Relaxed structures: Ba2SrTi3O9

One point defect at a time was put into Ba2SrTi3O9: O vacancy (site 3 of 6); O vacancy (site 6 of 6). The perfect cell has 30 atoms. Its lattice was held, and the atoms relaxed.

A neutral O vacancy (site 3 of 6) in Ba2SrTi3O9 (P4mm), 30-atom cell, relaxed in LDA (VASP):
{"group": "Fmmm", "cell": {"a": 7.823, "b": 7.823, "c": 23.551}, "sites": [["Ba", "16m", 0, 0.249, 0.4127], ["O", "4b", 0, 0, 0.5], ["O", "8d", 0.25, 0, 0.25], ["O", "8e", 0.25, 0.25, 0], ["O", "8i", 0, 0, 0.1699], ["O", "8i", 0, 0, 0.3322], ["O", "16j", 0.25, 0.25, 0.1692], ["O", "16n", 0.2405, 0, 0.0819], ["Sr", "8c", 0, 0.25, 0.25], ["Ti", "8g", 0.236, 0, 0.5], ["Ti", "16n", 0.2488, 0, 0.1692]]}
